Monoclinic TiVO4 from first principles

The starting structure is a calculated one from the Alexandria database (agm002364187).

Structure relaxed by HSE06 in our DFT code. Relaxed separately: r2SCAN (our DFT code) and the machine-learned potential PET-OMat-S.

Computing times, on virtual CPUs of a shared AMD EPYC server
Method | k-points | One run
HSE06 (our DFT code) | 8×8×5 | 2.4 min on 12 CPUs
r2SCAN (our DFT code) | 8×8×5 | 78 s on 2 CPUs
MVS (VASP) | 8×8×5 | not given
r2SCAN (our DFT code, second run) | 8×8×5 | 80 s on 1 CPU
PET-OMat-S | n/a | under 1 s on 1 CPU
PBEsol+DMFT (w2dynamics) | 10×10×6 | not given
One run is the wall time to compute the 12-atom cell from scratch, at fixed geometry with those k-points, plus any analysis of its bands, orbitals and charges, which differs between methods. DMFT's k-points and times are for primitive cells, which can have fewer atoms, and one run covers its bands and all the iterations of its loop.

Bulk TiVO4 was computed with parallel spins. At its relaxed geometry under PBEsol, the lower of two antiparallel starts ends about 15 meV per magnetic atom higher, and no other order was tried.

The crystal is monoclinic (C2/m). Its primitive cell in POSCAR format:
TiVO4
1.0
6.0741 -1.8612 -0.0083
6.0741 1.8612 -0.0083
-1.8616 0 6.1506
O Ti V
8 2 2
Direct
0.0572 0.0572 0.8725
0.9428 0.9428 0.1275
0.1338 0.1338 0.5151
0.8662 0.8662 0.4849
0.2613 0.2613 0.1468
0.7387 0.7387 0.8532
0.3594 0.3594 0.7846
0.6406 0.6406 0.2154
0.1006 0.1006 0.1954
0.8994 0.8994 0.8046
0.1982 0.1982 0.7789
0.8018 0.8018 0.2211

Ti has 6 O at 1.84 to 2.06 Å; V has 6 O at 1.65 to 2.26 Å.

Property | HSE06 | r2SCAN | PET-OMat-S
Band gap (eV) | 2.70 | 0.70 | n/a
Formation energy (eV/atom) | −2.925 | −2.974 | n/a
Spin moment per atom (μB) | 0.17 | 0.17 | n/a
Volume per atom (Å³) | 11.58 | 11.67 | 12.17
Bulk modulus (GPa) | n/a | n/a | 161
Shear modulus (GPa) | n/a | n/a | 57

Dynamical mean-field theory (PBEsol+DMFT in w2dynamics; U = 5.8 eV and J = 0.64 eV on V d; a static U of 8 eV on O p) describes the paramagnet at 600 K. Such results depend on U and J, and a gap is typically 0.6 eV off. The paramagnet is an insulator, whose states are 82% V d just below the gap and 56% just above. It has a gap of about 0.6 eV and unscreened d moments of up to 1.0 μB.

A sample of this composition has been made, with a cell that fits P42/mnm (quoted by Hiroi, 2015).

At 0 K, PBEsol in our DFT code finds no imaginary vibration at the zone centre.